Monoclinic Sb4P3Cl3 from first principles

This crystal was derived from Sb4As3Cl3 (C2/m; itself made from Bi2Se3 by substitution) by replacing As by P.

Method
VASP relaxed the cell in PBEsol, with PBE PAW potentials (P, Cl, Sb), a 450 eV cutoff, Gaussian smearing of 0.1 eV.

Computing times, on virtual CPUs of a shared server
Method | k-points | One run
PBEsol (VASP) | 9×6×9 | 3.2 min on 6 CPUs
One run is the wall time to compute the 10-atom cell from scratch, at fixed geometry with those k-points, plus any analysis of its bands, orbitals and charges, which differs between methods.

A machine-learned potential finds that this structure, once disturbed, distorts and gains at least 85 meV per atom. The density of states is a broadened average over interpolated bands, and can be 20% or more from the value at the Fermi level itself. The formation energy's elemental references include orthorhombic P.

Properties
Formation energy (eV/atom): PBEsol gives −0.145
Volume per atom (Å³): PBEsol gives 24.14
Density of states at E_F (states/eV per atom): PBEsol gives 0.24

It has no band gap in PBEsol, and the states at the Fermi level are mainly Sb p and P p. The machine-learned potential MACE-MPA-0 has no result, as it relaxes the crystal to another structure.

Structure
The crystal is monoclinic (C2/m). Its primitive cell in POSCAR format:
Sb4P3Cl3
1.0
0 -3.6566 0
0.8093 0 -7.3177
8.232 1.8283 7.1538
Cl P Sb
3 3 4
Direct
0.313 0.2022 0.6259
0.5 0.5 0
0.687 0.7978 0.3741
0 0 0
0.209 0.3951 0.4181
0.791 0.6049 0.5819
0.6055 0.0919 0.2111
0.8941 0.5283 0.7881
0.1059 0.4717 0.2119
0.3945 0.9081 0.7889